Relaxed structures: Mg3ZnO4

One point defect at a time was put into Mg3ZnO4: Zn-on-Mg antisite (site 2 of 3); Mg vacancy (site 3 of 3); Zn interstitial. The perfect cell has 32 atoms. Its lattice was held, and the atoms relaxed.

Mg3ZnO4 (C2/m), relaxed in r2SCAN:
{"group": "C2/m", "cell": {"a": 17.955, "b": 3.48, "c": 6.014, "beta": 109.52}, "sites": [["Mg", "4i", 0.0623, 0, 0.7324], ["Mg", "4i", 0.1867, 0, 0.5191], ["Mg", "4i", 0.1883, 0.5, 0.0226], ["O", "4i", 0.0621, 0, 0.3973], ["O", "4i", 0.0645, 0.5, 0.8969], ["O", "4i", 0.1873, 0, 0.8542], ["O", "4i", 0.1894, 0.5, 0.3565], ["Zn", "4i", 0.063, 0.5, 0.2278]]}

Mg3ZnO4 (C2/m), relaxed in PBEsol:
{"group": "C2/m", "cell": {"a": 17.981, "b": 3.487, "c": 6.021, "beta": 109.48}, "sites": [["Mg", "4i", 0.0621, 0, 0.7331], ["Mg", "4i", 0.1865, 0, 0.5187], ["Mg", "4i", 0.1883, 0.5, 0.0229], ["O", "4i", 0.062, 0, 0.3968], ["O", "4i", 0.0644, 0.5, 0.8978], ["O", "4i", 0.1872, 0, 0.8543], ["O", "4i", 0.1894, 0.5, 0.3568], ["Zn", "4i", 0.0631, 0.5, 0.2279]]}

A neutral Zn-on-Mg antisite (site 2 of 3) in Mg3ZnO4 (C2/m), 32-atom cell, relaxed in r2SCAN:
32
Lattice="-2.0462 -3.4802 5.6549 2.0462 -3.4802 -5.6549 6.9362 1.7401 5.6993" pbc="T T T"
Mg 2.367 -3.485 -3.436
O 1.679 -3.481 -1.539
Mg 3.649 -3.487 -0.801
Zn 1.336 -5.222 -0.57
Zn 1.336 -1.738 -0.571
O 5.623 -3.479 -0.099
O 3.355 -1.74 0.137
Mg 5.327 -1.738 0.857
O 0.689 -5.22 1.32
O 0.648 -1.741 1.3
O 7.309 -1.736 1.583
Mg 2.662 -5.219 2.011
Zn 2.665 -1.741 2.026
Mg 0.318 -3.476 2.219
O 4.633 -5.219 2.739
O 4.673 -1.741 2.755
O 2.297 -3.489 2.965
O 2.298 0.009 2.965
Mg 6.633 -1.74 3.48
Mg 4.278 -3.476 3.679
Mg 4.278 -0.004 3.676
O -0.369 -3.479 4.114
O 6.256 -3.483 4.385
O 6.253 0.003 4.378
Mg 1.603 -3.473 4.853
O 3.575 -3.481 5.555
O 1.311 -1.74 5.798
Zn 5.595 -3.482 6.271
Zn 5.583 0.002 6.264
Mg 3.286 -1.742 6.507
O 5.257 -1.744 7.237
Mg 4.573 -1.74 9.13

A neutral Zn-on-Mg antisite (site 2 of 3) in Mg3ZnO4 (C2/m), 32-atom cell, relaxed in PBEsol:
32
Lattice="-2.0502 -3.4874 5.6607 2.0502 -3.4874 -5.6607 6.9486 1.7437 5.7048" pbc="T T T"
Mg 2.372 -3.494 -3.447
O 1.682 -3.488 -1.54
Mg 3.65 -3.495 -0.801
Zn 1.339 -5.233 -0.57
Zn 1.339 -1.742 -0.571
O 5.631 -3.486 -0.098
O 3.359 -1.744 0.142
Mg 5.339 -1.742 0.859
O 0.692 -5.231 1.317
O 0.65 -1.744 1.293
O 7.325 -1.74 1.582
Mg 2.668 -5.23 2.011
Zn 2.671 -1.745 2.03
Mg 0.319 -3.481 2.214
O 4.642 -5.23 2.743
O 4.685 -1.745 2.76
O 2.301 -3.492 2.965
O 2.302 0.005 2.965
Mg 6.648 -1.743 3.49
Mg 4.285 -3.482 3.684
Mg 4.285 -0.005 3.68
O -0.371 -3.486 4.119
O 6.267 -3.49 4.395
O 6.263 0.002 4.387
Mg 1.6 -3.48 4.859
O 3.58 -3.489 5.562
O 1.314 -1.744 5.802
Zn 5.604 -3.489 6.277
Zn 5.591 0.002 6.268
Mg 3.295 -1.745 6.514
O 5.269 -1.747 7.242
Mg 4.582 -1.744 9.144

A neutral Mg vacancy (site 3 of 3) in Mg3ZnO4 (C2/m), 32-atom cell, spin-polarized, relaxed in r2SCAN:
31
Lattice="-2.0462 -3.4802 5.6549 2.0462 -3.4802 -5.6549 6.9362 1.7401 5.6993" pbc="T T T"
Mg 2.449 -3.475 -3.317
O 1.522 -3.494 -1.564
Zn 1.458 -5.152 -0.56
Zn 1.496 -1.823 -0.579
O 5.841 -3.472 -0.035
O 3.322 -1.632 0.194
Mg 5.253 -1.766 0.813
O 0.647 -5.217 1.3
O 0.602 -1.742 1.283
O 7.299 -1.74 1.569
Mg 2.65 -5.218 2.028
Mg 2.666 -1.743 2.03
Mg 0.306 -3.487 2.225
O 4.646 -5.201 2.742
O 4.64 -1.76 2.745
O 2.348 -0.005 2.828
O 2.283 -3.474 2.947
Mg 6.568 -1.742 3.467
Mg 4.267 -3.484 3.673
Mg 4.179 0.004 3.658
O -0.388 -3.482 4.108
O 6.258 -3.491 4.41
O 6.253 0.002 4.398
Mg 1.58 -3.479 4.818
O 3.598 -3.471 5.564
O 1.273 -1.843 5.843
Zn 5.6 -3.495 6.278
Zn 5.653 0.022 6.276
Mg 3.225 -1.701 6.476
O 5.262 -1.737 7.23
Mg 4.577 -1.745 9.151

A neutral Mg vacancy (site 3 of 3) in Mg3ZnO4 (C2/m), 32-atom cell, spin-polarized, relaxed in PBEsol (doubtful):
31
Lattice="-2.0502 -3.4874 5.6607 2.0502 -3.4874 -5.6607 6.9486 1.7437 5.7048" pbc="T T T"
Mg 2.448 -3.481 -3.336
O 1.528 -3.496 -1.571
Zn 1.474 -5.153 -0.564
Zn 1.483 -1.821 -0.587
O 5.851 -3.483 -0.032
O 3.315 -1.641 0.183
Mg 5.262 -1.782 0.809
O 0.651 -5.227 1.289
O 0.612 -1.749 1.283
O 7.326 -1.738 1.575
Mg 2.661 -5.224 2.026
Mg 2.663 -1.751 2.028
Mg 0.303 -3.496 2.222
O 4.645 -1.761 2.746
O 4.654 -5.215 2.751
O 2.348 -0.003 2.824
O 2.286 -3.484 2.953
Mg 6.578 -1.746 3.474
Mg 4.274 -3.491 3.683
Mg 4.181 0.003 3.671
O -0.391 -3.481 4.118
O 6.257 -3.495 4.416
O 6.286 0.002 4.409
Mg 1.579 -3.482 4.827
O 3.601 -3.486 5.578
O 1.282 -1.837 5.845
Zn 5.611 -3.504 6.282
Zn 5.66 0.017 6.285
Mg 3.237 -1.704 6.484
O 5.275 -1.754 7.243
Mg 4.583 -1.745 9.167

A neutral Zn interstitial in Mg3ZnO4 (C2/m), 32-atom cell, relaxed in r2SCAN:
33
Lattice="-2.0462 -3.4802 5.6549 2.0462 -3.4802 -5.6549 6.9362 1.7401 5.6993" pbc="T T T"
Mg 2.472 -3.41 -3.51
O 1.823 -3.505 -1.702
Mg 3.735 -3.464 -0.912
Zn 1.57 -5.225 -0.657
Zn 1.361 -1.794 -0.54
O 5.692 -3.486 -0.189
Zn -0.028 -3.669 0.104
O 3.393 -1.791 0.131
Mg 5.309 -1.824 0.819
O 0.758 -5.121 1.342
O 7.334 -1.834 1.515
O 0.798 -1.674 1.475
Mg 2.733 -5.11 2.001
Mg 2.715 -1.704 2.03
Mg 0.413 -3.382 2.447
O 4.656 -5.077 2.674
O 4.672 -1.733 2.695
O 2.425 0.096 2.883
O 2.34 -3.429 3.047
Mg 6.653 -1.683 3.353
Mg 4.335 0.08 3.557
Mg 4.29 -3.419 3.695
O 6.241 0.124 4.115
O -0.338 -3.508 4.226
O 6.229 -3.453 4.406
Mg 1.663 -3.511 4.927
O 3.568 -3.502 5.597
O 1.39 -1.707 5.764
Zn 5.654 0.055 6.078
Zn 5.403 -3.614 6.335
Mg 3.332 -1.689 6.485
O 5.289 -1.783 7.279
Mg 4.592 -1.634 9.102

A neutral Zn interstitial in Mg3ZnO4 (C2/m), 32-atom cell, relaxed in PBEsol:
33
Lattice="-2.0502 -3.4874 5.6607 2.0502 -3.4874 -5.6607 6.9486 1.7437 5.7048" pbc="T T T"
Mg 2.469 -3.425 -3.523
O 1.808 -3.503 -1.695
Mg 3.733 -3.474 -0.906
Zn 1.568 -5.241 -0.638
Zn 1.387 -1.778 -0.556
O 5.694 -3.492 -0.18
Zn -0.012 -3.655 0.086
O 3.403 -1.786 0.123
Mg 5.324 -1.814 0.811
O 0.77 -5.138 1.349
O 0.789 -1.691 1.43
O 7.354 -1.817 1.505
Mg 2.735 -5.133 2.01
Mg 2.72 -1.712 2.02
Mg 0.409 -3.396 2.442
O 4.663 -5.112 2.693
O 4.684 -1.731 2.69
O 2.417 0.077 2.89
O 2.345 -3.431 3.041
Mg 6.667 -1.693 3.341
Mg 4.339 0.065 3.577
Mg 4.3 -3.427 3.692
O -0.338 -3.507 4.229
O 6.262 0.1 4.176
O 6.238 -3.456 4.391
Mg 1.669 -3.508 4.927
O 3.579 -3.5 5.598
O 1.394 -1.71 5.777
Zn 5.639 0.051 6.12
Zn 5.429 -3.604 6.317
Mg 3.339 -1.695 6.5
O 5.298 -1.767 7.292
Mg 4.6 -1.654 9.131
